Relaxed structures: Be2Fe

In Be2Fe, every Fe atom was replaced by V, Mn, Ru or Os. Each began in the structure of Be2Fe, and the atoms and the lattice relaxed within its symmetry.

Be2V (P63/mmc), relaxed in PBEsol (VASP):
{"group": "P6_3/mmc", "cell": {"a": 4.337, "c": 6.989}, "sites": [["Be", "2a", 0, 0, 0], ["Be", "6h", 0.1714, 0.3428, 0.75], ["V", "4f", "1/3", "2/3", 0.0675]]}

Be2Mn (P63/mmc), relaxed in PBEsol (VASP):
{"group": "P6_3/mmc", "cell": {"a": 4.111, "c": 6.695}, "sites": [["Be", "2a", 0, 0, 0], ["Be", "6h", 0.1703, 0.3406, 0.75], ["Mn", "4f", "1/3", "2/3", 0.0607]]}

Be2Ru (P63/mmc), relaxed in PBEsol (VASP):
{"group": "P6_3/mmc", "cell": {"a": 4.309, "c": 6.987}, "sites": [["Be", "2a", 0, 0, 0], ["Be", "6h", 0.1693, 0.3385, 0.75], ["Ru", "4f", "1/3", "2/3", 0.0615]]}

Be2Os (P63/mmc), relaxed in PBEsol (VASP):
{"group": "P6_3/mmc", "cell": {"a": 4.336, "c": 7.01}, "sites": [["Be", "2a", 0, 0, 0], ["Be", "6h", 0.1693, 0.3385, 0.75], ["Os", "4f", "1/3", "2/3", 0.0617]]}

Be2Os (P63/mmc), held on the lattice of Be2Fe, relaxed in PBEsol (VASP):
{"group": "P6_3/mmc", "cell": {"a": 4.135, "c": 6.727}, "sites": [["Be", "2a", 0, 0, 0], ["Be", "6h", 0.168, 0.3361, 0.75], ["Os", "4f", "1/3", "2/3", 0.0624]]}
